Relaxed structures: CdZn3O4

The amount of Cu in CdZn3O4 was varied, by putting it in place of one Zn atom (site 2 of 2) in cells of 32 and 16 atoms. In each cell the atoms and the lattice relaxed.

CdZn3O4 (Amm2), relaxed in PBEsol (Quantum ESPRESSO):
{"group": "Amm2", "cell": {"a": 3.301, "b": 7.84, "c": 8.266}, "sites": [["Cd", "2a", 0, 0, 0.6821], ["O", "2b", 0.5, 0, 0.184], ["O", "2b", 0.5, 0, 0.843], ["O", "4d", 0, 0.1876, 0.4824], ["Zn", "2a", 0, 0, 0.3139], ["Zn", "4e", 0.5, 0.1814, 0.0061]]}

Cu substituting for Zn (site 2 of 2) in CdZn3O4 (Amm2), 8.33% Cu, spin-polarized, relaxed in PBEsol (Quantum ESPRESSO):
{"group": "Imm2", "cell": {"a": 7.846, "b": 13.119, "c": 8.317}, "sites": [["Cd", "2a", 0, 0, 0.6853], ["Cd", "2b", 0, 0.5, 0.6804], ["Cd", "4d", 0, 0.2507, 0.6813], ["Cu", "2a", 0, 0, 0.3164], ["O", "4c", 0.1857, 0, 0.4868], ["O", "4c", 0.1862, 0.5, 0.4806], ["O", "4d", 0, 0.1232, 0.1814], ["O", "4d", 0, 0.1264, 0.844], ["O", "4d", 0, 0.3738, 0.1833], ["O", "4d", 0, 0.3757, 0.8439], ["O", "8e", 0.1865, 0.2498, 0.4818], ["Zn", "2b", 0, 0.5, 0.3125], ["Zn", "4d", 0, 0.2481, 0.3137], ["Zn", "8e", 0.1812, 0.3752, 0.0063], ["Zn", "8e", 0.1813, 0.1248, 0.0058]]}

Cu substituting for Zn (site 2 of 2) in CdZn3O4 (Amm2), 16.7% Cu, spin-polarized, relaxed in PBEsol (Quantum ESPRESSO):
16
Lattice="3.2725 -3.9095 4.1677 -3.2725 3.9095 4.1677 -3.2725 -3.9095 4.1677" pbc="T T T"
Cu 0 0 2.649
O 0 -1.443 4.055
Zn -1.634 -2.491 4.219
Zn 1.634 -2.491 4.219
O -1.653 -3.909 5.683
O 1.653 -3.909 5.683
Cd -3.273 0 5.653
Cd 0 0 5.722
Zn 0 -3.909 6.76
O -4.882 0 7.036
O -1.663 0 7.036
O 0 -5.368 8.158
O -3.273 -2.467 8.223
O 0 -2.451 8.158
Zn -4.907 -1.418 8.387
Zn -1.638 -1.418 8.387
